Relaxed structures: HfSnS4

In HfSnS4, one S atom in 16 (next to 1 Hf and 2 Sn) was replaced by P or I. All runs used one cell of 24 atoms, in which the atoms and the lattice relaxed.

I substituting for S (next to 1 Hf and 2 Sn) in HfSnS4 (Imma), 1 in 16, relaxed in PBE (VASP):
24
Lattice="-7.3525 0 -0.0837 0 -7.5899 0 0.1218 0 10.7562" pbc="T T T"
I -5.85 -5.692 0.02
Sn -3.542 -3.698 -0.007
Sn -3.542 -0.097 -0.007
S -5.417 -1.897 0.068
S -1.716 -1.897 0.08
S -3.612 -3.683 2.62
S -3.612 -0.112 2.62
S -7.303 -3.674 2.659
Hf -5.462 -1.897 2.666
Hf -1.793 -1.897 2.714
S -7.303 -0.121 2.659
S -5.499 -1.897 5.229
S -5.477 -5.692 5.291
S -1.803 -1.897 5.283
S -1.769 -5.692 5.433
Sn 0.019 -3.77 5.376
Sn 0.019 -0.025 5.376
Hf -5.409 -5.692 7.749
S 0.083 -7.467 7.996
Hf -1.757 -5.692 7.986
S 0.083 -3.917 7.996
S -3.617 -7.459 8.11
S -3.617 -3.926 8.11
S -1.766 -5.692 10.614
